Relaxed structures: Au5In6Sb4

One point defect at a time was put into Au5In6Sb4: Au vacancy (site 4 of 5); In-on-Au antisite (site 4 of 5); Au vacancy (site 5 of 5). The perfect cell has 30 atoms. Its lattice was held, and the atoms relaxed.

Au5In6Sb4 (P1), relaxed in r2SCAN:
30
Lattice="-7.6921 2.3046 0.2565 0 9.2183 0 -1.7686 -2.3046 -10.4802" pbc="T T T"
Au -9.447 4.601 -10.209
Au -9.447 9.211 -10.209
Sb -6.608 0.019 -9.605
Sb -6.608 4.629 -9.605
Sb -9.005 2.296 -8.574
Sb -9.005 6.905 -8.574
Au -6.269 2.322 -7.908
Au -6.269 6.931 -7.908
In -3.46 2.313 -7.828
In -3.46 6.922 -7.828
In -5.494 0.014 -6.495
In -5.494 4.624 -6.495
Au -2.656 0.004 -6.299
Au -2.656 4.614 -6.299
In -7.552 2.31 -5.398
In -7.552 6.919 -5.398
In -1.914 2.306 -4.833
In -1.914 6.915 -4.833
Au -6.826 4.615 -3.943
Au -6.826 9.224 -3.943
In -3.944 4.601 -3.743
In -3.944 9.21 -3.743
Sb -6.08 2.308 -2.402
Sb -6.08 6.917 -2.402
Au -3.188 2.286 -2.317
Au -3.188 6.896 -2.317
In -0.496 2.297 -1.655
In -0.496 6.906 -1.655
Sb -2.748 4.582 -0.58
Sb -2.748 9.191 -0.58

Au5In6Sb4 (P1), relaxed in r2SCAN+D4:
30
Lattice="-7.6578 2.2969 0.2471 0 9.1878 0 -1.7719 -2.2969 -10.4333" pbc="T T T"
Au -9.421 4.589 -10.173
Au -9.421 9.182 -10.173
Sb -6.58 0.018 -9.585
Sb -6.58 4.611 -9.585
Sb -8.97 2.29 -8.545
Sb -8.97 6.884 -8.545
Au -6.235 2.312 -7.891
Au -6.235 6.906 -7.891
In -3.438 2.305 -7.792
In -3.438 6.899 -7.792
In -5.471 0.014 -6.476
In -5.471 4.607 -6.476
Au -2.647 0.003 -6.268
Au -2.647 4.597 -6.268
In -7.521 2.301 -5.389
In -7.521 6.895 -5.389
In -1.912 2.297 -4.803
In -1.912 6.891 -4.803
Au -6.798 4.599 -3.937
Au -6.798 9.193 -3.937
In -3.931 4.585 -3.728
In -3.931 9.179 -3.728
Sb -6.069 2.3 -2.393
Sb -6.069 6.894 -2.393
Au -3.19 2.279 -2.296
Au -3.19 6.873 -2.296
In -0.502 2.291 -1.65
In -0.502 6.885 -1.65
Sb -2.751 4.568 -0.564
Sb -2.751 9.162 -0.564

A neutral Au vacancy (site 4 of 5) in Au5In6Sb4 (P1), 30-atom cell, relaxed in r2SCAN:
29
Lattice="-7.6921 2.3046 0.2565 0 9.2183 0 -1.7686 -2.3046 -10.4802" pbc="T T T"
Au -1.872 2.374 -10.458
Sb -6.344 0.014 -9.664
Sb -6.504 4.629 -9.693
Sb -8.886 2.333 -8.703
Sb -9.035 7.021 -8.668
Au -6.175 2.315 -7.942
In -3.375 2.349 -7.861
Au -6.4 6.867 -7.831
In -3.533 6.869 -7.809
Au -2.619 -0.039 -6.452
In -5.478 4.595 -6.46
In -5.448 -0.025 -6.445
Au -2.665 4.639 -6.231
In -7.553 2.273 -5.475
In -7.614 6.902 -5.321
In -1.974 2.238 -4.901
In -1.98 6.982 -4.711
Au -6.832 4.582 -3.943
Au -6.848 9.205 -3.929
In -3.934 4.912 -3.58
In -3.894 8.949 -3.514
Sb -6.062 2.27 -2.51
Au -3.252 2.251 -2.457
Sb -6.126 6.935 -2.314
In -0.863 6.913 -1.752
In -0.583 2.348 -1.701
Sb -2.872 4.557 -0.712
Sb -2.5 9.102 -0.278
Au -7.303 2.39 0.032

A neutral Au vacancy (site 4 of 5) in Au5In6Sb4 (P1), 30-atom cell, relaxed in PBEsol:
29
Lattice="-7.7758 2.3261 0.0442 0 9.3043 0 -2.063 -2.3261 -10.0613" pbc="T T T"
Au -2.143 2.344 -10.044
Sb -6.879 4.67 -9.599
Sb -6.895 -0.002 -9.527
Sb -9.186 2.357 -8.489
Sb -9.182 6.971 -8.502
Au -6.363 2.317 -7.926
Au -6.356 6.98 -7.905
In -3.577 2.329 -7.497
In -3.54 6.977 -7.512
In -5.625 4.648 -6.457
In -5.618 -0.001 -6.417
Au -2.815 -0.005 -6.016
Au -2.803 4.651 -6.025
In -7.79 2.325 -5.468
In -7.777 6.971 -5.433
In -2.116 2.326 -4.552
In -2.13 6.972 -4.467
Au -7.031 4.646 -4.007
Au -7.053 9.301 -4.005
In -4.135 4.826 -3.481
In -4.122 9.119 -3.455
Sb -6.321 2.307 -2.523
Sb -6.256 6.99 -2.451
Au -3.487 2.3 -2.109
In -0.706 2.355 -1.575
In -0.87 6.964 -1.643
Sb -2.859 4.771 -0.602
Sb -2.752 9.178 -0.53
Au -7.717 2.346 0.033

A neutral In-on-Au antisite (site 4 of 5) in Au5In6Sb4 (P1), 30-atom cell, relaxed in r2SCAN:
30
Lattice="-7.6921 2.3046 0.2565 0 9.2183 0 -1.7686 -2.3046 -10.4802" pbc="T T T"
Au -1.818 2.262 -10.437
Sb -6.481 -0.042 -9.611
Sb -6.726 4.589 -9.548
Sb -8.972 2.244 -8.618
Sb -9.056 6.965 -8.629
Au -6.226 2.312 -7.929
Au -6.344 6.846 -7.894
In -3.426 2.322 -7.825
In -3.513 6.898 -7.791
In -5.508 -0.025 -6.535
In -5.471 4.594 -6.496
Au -2.662 -0.015 -6.389
Au -2.651 4.624 -6.314
In -7.575 2.283 -5.473
In -7.589 6.912 -5.419
In -1.904 2.28 -4.887
In -1.955 6.937 -4.743
Au -6.804 4.577 -4.017
Au -6.823 9.229 -4.017
In -3.914 4.642 -3.76
In -3.939 9.247 -3.828
Sb -6.036 2.3 -2.479
Au -3.167 2.306 -2.395
Sb -6.237 6.907 -2.423
In -3.329 7.021 -1.853
In -0.49 2.298 -1.741
In -0.404 6.907 -1.669
Sb -2.797 4.419 -0.432
Sb -2.623 9.487 -0.285
Au -7.471 2.336 0.08

A neutral In-on-Au antisite (site 4 of 5) in Au5In6Sb4 (P1), 30-atom cell, relaxed in PBEsol:
30
Lattice="-7.7758 2.3261 0.0442 0 9.3043 0 -2.063 -2.3261 -10.0613" pbc="T T T"
Au -2.084 -2.307 -10.038
Au -2.102 2.302 -10.03
Sb -7.006 -0.006 -9.492
Sb -7.06 4.644 -9.391
Sb -9.19 2.315 -8.457
Sb -9.205 6.984 -8.474
Au -6.324 2.319 -7.926
Au -6.339 6.975 -7.92
In -3.552 2.337 -7.465
In -3.559 6.985 -7.456
In -5.617 0 -6.481
In -5.603 4.652 -6.469
Au -2.795 0.024 -6.047
Au -2.786 4.647 -6.036
In -7.753 2.33 -5.499
In -7.756 6.975 -5.499
In -2.056 2.322 -4.562
In -2.027 6.99 -4.637
Au -7.046 4.644 -4.063
Au -7.028 9.319 -4.061
In -4.192 4.559 -3.629
In -4.194 9.401 -3.638
Sb -6.326 2.34 -2.508
Sb -6.464 6.971 -2.526
Au -3.445 2.317 -2.067
In -3.531 6.976 -2.032
In -0.668 2.307 -1.595
In -0.592 6.995 -1.564
Sb -2.785 4.568 -0.405
Sb -2.783 9.375 -0.392

A neutral Au vacancy (site 5 of 5) in Au5In6Sb4 (P1), 30-atom cell, relaxed in r2SCAN:
29
Lattice="-7.6921 2.3046 0.2565 0 9.2183 0 -1.7686 -2.3046 -10.4802" pbc="T T T"
Au -1.961 6.909 -10.292
Sb -6.433 4.53 -9.574
Sb -6.836 0.001 -9.531
Sb -1.544 0.11 -8.738
Sb -8.961 6.864 -8.629
Au -6.216 6.93 -7.922
Au -6.499 2.249 -7.797
In -3.622 2.169 -7.807
In -3.403 7.079 -7.643
In -5.51 4.576 -6.505
In -5.476 0.004 -6.443
Au -2.663 4.511 -6.39
In -7.569 6.902 -5.406
In -7.757 2.296 -5.331
In -1.957 6.951 -4.951
In -1.912 2.225 -4.9
Au -6.771 4.608 -3.938
Au -6.845 9.218 -3.917
In -3.811 9.262 -3.938
In -3.866 4.591 -3.758
Sb -5.967 2.307 -2.454
Sb -6.042 6.923 -2.458
Au -3.184 6.94 -2.383
Au -3.088 2.334 -2.301
In -0.5 7.021 -1.662
In -0.408 2.222 -1.612
Sb -2.552 4.68 -0.561
Sb -2.866 9.219 -0.626
Au -7.398 6.945 0.064

A neutral Au vacancy (site 5 of 5) in Au5In6Sb4 (P1), 30-atom cell, relaxed in PBEsol:
29
Lattice="-7.7758 2.3261 0.0442 0 9.3043 0 -2.063 -2.3261 -10.0613" pbc="T T T"
Au -2.102 2.328 -10.041
Sb -7.068 0.042 -9.475
Sb -7.04 4.605 -9.467
Sb -9.267 6.984 -8.47
Sb -9.349 2.312 -8.286
Au -6.365 6.973 -7.997
Au -6.301 2.321 -7.911
In -3.501 2.175 -7.323
In -3.549 7.141 -7.348
In -5.567 -0.012 -6.47
In -5.603 4.661 -6.482
Au -2.798 4.67 -6.013
In -7.898 2.34 -5.523
In -7.755 6.975 -5.499
In -2.055 2.258 -4.58
In -2.075 7.071 -4.597
Au -7.018 9.315 -4.062
Au -7.001 4.645 -4.029
In -4.026 9.303 -3.808
In -4.125 4.65 -3.56
Sb -6.289 2.305 -2.561
Sb -6.307 6.996 -2.528
Au -3.458 2.304 -2.072
Au -3.477 6.985 -2.057
In -0.643 2.33 -1.557
In -0.679 6.974 -1.605
Sb -2.809 4.635 -0.473
Sb -2.826 9.306 -0.5
Au -0.064 9.301 -0.003

A neutral Au vacancy (site 5 of 5) in Au5In6Sb4 (P1), 30-atom cell, relaxed in r2SCAN+D4:
29
Lattice="-7.6578 2.2969 0.2471 0 9.1878 0 -1.7719 -2.2969 -10.4333" pbc="T T T"
Au -1.936 6.888 -10.269
Sb -6.78 0.023 -9.518
Sb -6.425 4.517 -9.543
Sb -1.536 0.092 -8.671
Sb -8.932 6.848 -8.598
Au -6.191 6.917 -7.92
Au -6.447 2.247 -7.772
In -3.583 2.164 -7.758
In -3.388 7.058 -7.614
In -5.491 4.574 -6.486
In -5.441 0.002 -6.424
Au -2.657 4.517 -6.36
In -7.537 6.884 -5.401
In -7.737 2.286 -5.327
In -1.919 2.222 -4.884
In -1.954 6.933 -4.919
Au -6.76 4.592 -3.935
Au -6.813 9.187 -3.913
In -3.797 9.223 -3.923
In -3.864 4.575 -3.746
Sb -5.963 2.297 -2.445
Sb -6.03 6.896 -2.442
Au -3.179 6.908 -2.358
Au -3.094 2.319 -2.293
In -0.502 6.979 -1.652
In -0.419 2.224 -1.607
Sb -2.848 9.188 -0.615
Sb -2.572 4.645 -0.548
Au -7.393 6.911 0.084
